Relaxed structures: In3Ga2Al2P7

One point defect at a time was put into In3Ga2Al2P7: P vacancy (site 5 of 7); Ga vacancy (site 1 of 2); In-on-Ga antisite (site 2 of 2). The perfect cell has 42 atoms. Its lattice was held, and the atoms relaxed.

A neutral P vacancy (site 5 of 7) in In3Ga2Al2P7 (R3m), 42-atom cell, spin-polarized, relaxed in r2SCAN:
41
Lattice="-5.9925 -3.4598 0 -5.9925 3.4598 0 1.9975 -1.1533 -22.9237" pbc="T T T"
P -5.991 -3.432 -22.198
P -7.969 0.03 -22.193
P -3.987 0.032 -22.239
In -3.985 0.126 -19.681
In -6.045 -3.399 -19.608
In -7.903 0.069 -19.6
P -3.981 -2.236 -18.758
P -8.022 -2.215 -18.575
P -5.928 1.25 -18.553
Ga -3.988 -1.793 -16.511
Ga -8.028 -2.223 -16.173
Ga -5.92 1.25 -16.14
P -5.997 -1.113 -15.572
P -1.979 -1.104 -15.571
In -4.01 2.086 -13.812
In -5.984 -1.282 -13.013
In -2.017 -1.276 -13.011
P -8.139 -0.212 -12.326
P 0.136 -0.212 -12.312
P -4.002 0.016 -12.251
Ga -8.048 -0.116 -9.943
Ga 0.047 -0.114 -9.935
Ga -3.999 -0.028 -9.892
P -6.028 1.06 -9.152
P -1.971 1.061 -9.151
P -3.998 -2.362 -9.15
In -3.992 -2.34 -6.579
In -6.004 1.112 -6.581
In -1.985 1.113 -6.58
P -5.988 -1.187 -5.575
P -1.997 -1.186 -5.571
P -3.994 2.268 -5.595
Al -5.986 -1.158 -3.21
Al -1.991 -1.158 -3.205
Al -3.991 2.301 -3.22
P -5.984 -3.457 -2.437
P -7.986 -0.004 -2.444
P -3.989 -0.001 -2.442
Al -7.989 0.02 -0.054
Al -3.979 0.021 -0.053
Al -5.981 -3.425 -0.044

A neutral P vacancy (site 5 of 7) in In3Ga2Al2P7 (R3m), 42-atom cell, spin-polarized, relaxed in PBEsol:
41
Lattice="-5.9744 -3.4493 0 -5.9744 3.4493 0 1.9915 -1.1498 -22.8335" pbc="T T T"
P -5.975 -3.423 -22.1
P -7.945 0.029 -22.096
P -3.976 0.029 -22.142
In -3.974 0.115 -19.592
In -6.027 -3.394 -19.523
In -7.884 0.061 -19.517
P -3.972 -2.239 -18.673
P -8 -2.214 -18.49
P -5.912 1.239 -18.475
Ga -3.979 -1.839 -16.41
Ga -8.026 -2.212 -16.096
Ga -5.89 1.248 -16.074
P -5.99 -1.102 -15.503
P -1.966 -1.099 -15.5
In -3.99 2.096 -13.797
In -5.964 -1.271 -12.958
In -2.006 -1.267 -12.955
P -8.125 -0.214 -12.286
P 0.154 -0.213 -12.276
P -3.987 0.043 -12.218
Ga -8.025 -0.111 -9.908
Ga 0.052 -0.11 -9.901
Ga -3.986 -0.019 -9.861
P -3.985 -2.345 -9.122
P -6.013 1.059 -9.124
P -1.96 1.061 -9.123
In -3.979 -2.329 -6.562
In -5.987 1.109 -6.565
In -1.977 1.11 -6.563
P -5.97 -1.182 -5.562
P -1.99 -1.181 -5.558
P -3.982 2.262 -5.588
Al -5.968 -1.154 -3.198
Al -1.985 -1.154 -3.192
Al -3.979 2.294 -3.212
P -5.966 -3.447 -2.427
P -7.963 -0.005 -2.436
P -3.977 0 -2.434
Al -5.963 -3.416 -0.034
Al -7.966 0.018 -0.047
Al -3.968 0.02 -0.046

A neutral Ga vacancy (site 1 of 2) in In3Ga2Al2P7 (R3m), 42-atom cell, spin-polarized, relaxed in r2SCAN:
41
Lattice="-5.9925 -3.4598 0 -5.9925 3.4598 0 1.9975 -1.1533 -22.9237" pbc="T T T"
P -7.996 0.003 -22.319
P -4 0.002 -22.308
P -0.007 0.002 -22.319
In -7.996 0.003 -19.749
In -4 0.002 -19.731
In -0.006 0.003 -19.749
P -7.989 -2.3 -18.791
P -4.001 -2.312 -18.791
P -6.004 1.159 -18.794
Ga -4.001 -2.297 -16.424
Ga -5.992 1.152 -16.429
Ga -2.009 1.152 -16.424
P -5.991 -1.146 -15.692
P -2.009 -1.147 -15.691
P -4.002 2.3 -15.692
In -2.341 -0.956 -13.11
In -5.654 -0.931 -13.114
In -4.02 1.901 -13.114
P -5.997 -3.442 -12.327
P -8.008 -0.007 -12.327
Ga -5.997 -3.455 -9.998
Ga -7.997 0 -9.998
P -3.997 0 -9.94
P -3.999 -2.183 -9.119
P -5.893 1.095 -9.124
P -2.107 1.094 -9.119
In -4.001 -2.284 -6.55
In -5.983 1.147 -6.554
In -2.021 1.146 -6.55
P -6.011 -1.157 -5.597
P -1.991 -1.158 -5.596
P -9.994 -1.136 -5.597
Al -6.002 -1.153 -3.229
Al -2 -1.153 -3.228
Al -9.994 -1.147 -3.229
P -7.995 0.003 -2.499
P -4.002 0.003 -2.509
P -0.006 0.002 -2.499
Al -7.994 0.003 -0.112
Al -4.002 0.003 -0.118
Al -0.006 0.001 -0.112

A neutral Ga vacancy (site 1 of 2) in In3Ga2Al2P7 (R3m), 42-atom cell, spin-polarized, relaxed in PBEsol:
41
Lattice="-5.9744 -3.4493 0 -5.9744 3.4493 0 1.9915 -1.1498 -22.8335" pbc="T T T"
P -7.972 0.004 -22.225
P -3.987 0.002 -22.21
P -0.007 0.002 -22.225
In -7.973 0.003 -19.667
In -0.007 0.003 -19.667
In -3.988 0.002 -19.644
P -7.964 -2.292 -18.707
P -3.99 -2.306 -18.707
P -5.988 1.157 -18.71
Ga -3.99 -2.289 -16.344
Ga -5.975 1.149 -16.349
Ga -2.004 1.149 -16.344
P -5.973 -1.141 -15.614
P -2.005 -1.143 -15.612
P -3.99 2.293 -15.614
In -5.632 -0.925 -13.047
In -2.343 -0.948 -13.041
In -4.007 1.889 -13.047
P -5.979 -3.432 -12.288
P -7.984 -0.006 -12.288
Ga -5.978 -3.446 -9.958
Ga -7.972 0 -9.958
P -3.984 -0.001 -9.942
P -3.986 -2.176 -9.099
P -5.872 1.09 -9.103
P -2.101 1.089 -9.099
In -3.989 -2.274 -6.541
In -5.961 1.141 -6.544
In -2.017 1.141 -6.541
P -5.996 -1.155 -5.588
P -1.982 -1.156 -5.587
P -9.964 -1.13 -5.588
Al -9.963 -1.143 -3.222
Al -5.984 -1.15 -3.222
Al -1.993 -1.15 -3.221
P -7.971 0.003 -2.492
P -3.989 0.003 -2.505
P -0.005 0.001 -2.492
Al -7.97 0.003 -0.107
Al -3.991 0.004 -0.115
Al -0.006 0 -0.107

A neutral In-on-Ga antisite (site 2 of 2) in In3Ga2Al2P7 (R3m), 42-atom cell, relaxed in r2SCAN:
42
Lattice="-5.9925 -3.4598 0 -5.9925 3.4598 0 1.9975 -1.1533 -22.9237" pbc="T T T"
P -5.993 -3.45 -22.307
P -7.998 -0.005 -22.307
P -3.987 -0.005 -22.306
In -5.992 -3.429 -19.756
In -8.016 -0.015 -19.756
In -3.968 -0.015 -19.756
P -5.992 1.153 -18.91
P -3.995 -2.307 -18.754
P -1.997 1.153 -18.754
Ga -3.995 -2.307 -16.396
In -5.993 1.153 -16.401
Ga -1.997 1.153 -16.396
P -5.992 -1.28 -15.613
P -9.878 -1.09 -15.613
P -2.107 -1.09 -15.613
In -5.992 -1.175 -13.072
In -9.968 -1.142 -13.072
In -2.017 -1.142 -13.072
P -7.975 0.009 -12.123
P -4.009 0.008 -12.123
P 0 -0.017 -12.123
Ga -7.985 0.003 -9.777
Ga -4 0.003 -9.777
Ga 0 -0.006 -9.777
P -3.995 -2.307 -9.054
P -1.997 1.154 -9.054
P -5.992 1.153 -9.038
In -7.99 -2.305 -6.509
In -3.996 -2.307 -6.509
In -5.992 1.153 -6.496
P -2 -1.152 -5.553
P -9.985 -1.152 -5.547
P -5.993 -1.156 -5.547
Al -9.986 -1.153 -3.199
Al -5.992 -1.154 -3.199
Al -1.998 -1.153 -3.206
P -7.989 0.003 -2.474
P -3.993 -0.001 -2.474
P -0.002 -0.002 -2.474
Al -7.99 0.004 -0.105
Al -3.992 -0.001 -0.105
Al -0.003 -0.002 -0.105

A neutral In-on-Ga antisite (site 2 of 2) in In3Ga2Al2P7 (R3m), 42-atom cell, relaxed in PBEsol:
42
Lattice="-5.9744 -3.4493 0 -5.9744 3.4493 0 1.9915 -1.1498 -22.8335" pbc="T T T"
P -5.975 -3.439 -22.216
P -7.974 -0.005 -22.216
P -3.975 -0.005 -22.215
In -5.974 -3.419 -19.678
In -7.992 -0.015 -19.678
In -3.956 -0.015 -19.677
P -5.974 1.15 -18.834
P -3.983 -2.3 -18.681
P -1.991 1.15 -18.681
Ga -3.983 -2.3 -16.329
In -5.974 1.15 -16.333
Ga -1.991 1.15 -16.329
P -5.974 -1.274 -15.551
P -9.85 -1.088 -15.551
P -2.099 -1.088 -15.551
In -5.974 -1.172 -13.022
In -9.938 -1.139 -13.022
In -2.01 -1.139 -13.022
P -7.951 0.009 -12.077
P -3.998 0.008 -12.077
P 0 -0.017 -12.077
Ga -7.96 0.003 -9.736
Ga -3.988 0.003 -9.735
Ga 0 -0.006 -9.736
P -3.983 -2.3 -9.021
P -5.974 1.149 -9.004
P -1.991 1.15 -9.021
In -7.966 -2.298 -6.487
In -3.984 -2.3 -6.487
In -5.973 1.149 -6.473
P -5.975 -1.153 -5.531
P -9.955 -1.148 -5.531
P -1.994 -1.148 -5.537
Al -5.974 -1.151 -3.185
Al -9.956 -1.149 -3.185
Al -1.993 -1.149 -3.193
P -7.965 0.004 -2.466
P -3.981 -0.001 -2.466
P -0.003 -0.003 -2.466
Al -7.966 0.004 -0.101
Al -3.98 -0.002 -0.1
Al -0.004 -0.002 -0.101
